TiRhAl2 (I4/mmm)

This crystal was derived from TiCoAl2 (I4/mmm; itself made from TiAl3 by substitution) by replacing Co by Rh.

How was it computed?
The DFT code relaxed the cell in PBE, with the DFT code's soft PAW datasets, plane waves to 420 eV, Gaussian smearing of 0.1 eV.

Computing times, on virtual CPUs of a shared Intel Xeon (Granite Rapids) server
Method | k-points | One run
PBE | 12×12×12 | 2.3 min on 1 CPU
One run is the wall time to compute the 4-atom cell from scratch, at fixed geometry with those k-points, plus any analysis of its bands, orbitals and charges, which differs between methods.

A machine-learned potential finds that this structure, once disturbed, distorts and gains at least 50 meV per atom. The density of states is a broadened average over interpolated bands, and can be 20% or more from the value at the Fermi level itself. The Fermi velocity is from interpolated bands, which at times puts it 10 to 20% too low. Bulk TiRhAl2 was computed with parallel spins. At its relaxed geometry under PBE, the lower of two antiparallel starts ends about 30 meV per magnetic atom higher, and no other order was tried.

What does the calculation predict?
Property | PBE
Formation energy (eV/atom) | −0.582
Spin moment per atom (μB) | 0.32
Volume per atom (Å³) | 14.84
Density of states at E_F (states/eV per atom) | 0.85
Mean Fermi velocity (10⁵ m/s) | 2.3

It has no band gap in PBE, and the states at the Fermi level are mainly Ti d.

What is known of its stability?
The machine-learned potential SevenNet-0 relaxes the crystal into a higher symmetry, or very nearly so.

Where are the atoms?
The crystal is tetragonal (I4/mmm). Its primitive cell in POSCAR format:
TiRhAl2
1.0
0 -4.4799 0
-4.4799 0 0
2.2399 -2.2399 -2.9578
Al Ti Rh
2 1 1
Direct
0.75 0.75 0.5
0.25 0.25 0.5
0 0 0
0.5 0.5 0